Crystal record: Ti2Pt2CuPdAu2 (P-4m2)

Ti2Pt2CuPdAu2 was modelled from TiPtPdAu (I-4m2) by making a 1 + 1 superlattice of Pd and Cu (001) planes.

Method
VASP relaxed the cell in r2SCAN, with PBE PAW potentials (Ti_sv, Cu, Pd, Pt, Au), a 500 eV cutoff, Gaussian smearing of 0.1 eV. That geometry also served for LDA (GPAW). A copy was also relaxed with PBEsol (Quantum ESPRESSO) and the machine-learned potential SevenNet-l3i5.

Computing times, on virtual CPUs of a shared Intel Xeon server
Method | k-points | One run
r2SCAN (VASP) | 10×10×5 | not given
r2SCAN (GPAW) | 10×10×5 | 4.7 min on 8 CPUs
PBEsol (Quantum ESPRESSO) | 10×10×5 | not given
LDA (GPAW) | 10×10×5 | 6 min on 2 CPUs
OFR2 (VASP) | 10×10×5 | not given
LAK (VASP) | 10×10×5 | not given
SevenNet-l3i5 | n/a | under 1 s on 1 CPU
One run is the wall time to compute the 8-atom cell from scratch, at fixed geometry with those k-points, plus any analysis of its bands, orbitals and charges, which differs between methods.

The density of states is a broadened average over interpolated bands, and can be 20% or more from the value at the Fermi level itself.

Structure
The crystal is tetragonal (P-4m2). Its primitive cell in extended XYZ format, in Å:
8
Lattice="0 -3.9311 0 -3.9311 0 0 0 0 -7.8886" pbc="T T T"
Ti 0 0 -0.039
Ti -1.966 -1.966 -3.905
Cu -1.966 0 -5.916
Pd 0 -1.966 -1.972
Pt 0 -1.966 -5.916
Pt -1.966 0 -1.972
Au -1.966 -1.966 -7.839
Au 0 0 -3.994

Stability
At 0 K, SevenNet-l3i5 finds no imaginary vibration in a supercell of 32 atoms.

Properties
Property | r2SCAN | PBEsol | SevenNet-l3i5 | LDA
Formation energy (eV/atom) | −0.589 | −0.578 | −0.569 | n/a
Volume per atom (Å³) | 15.24 | 14.87 | 15.66 | n/a
Bulk modulus (GPa) | n/a | n/a | 176 | n/a
Density of states within 0.4 eV of E_F (states/eV per atom) | 0.55 | 0.60 | n/a | 0.63

It has no band gap in r2SCAN.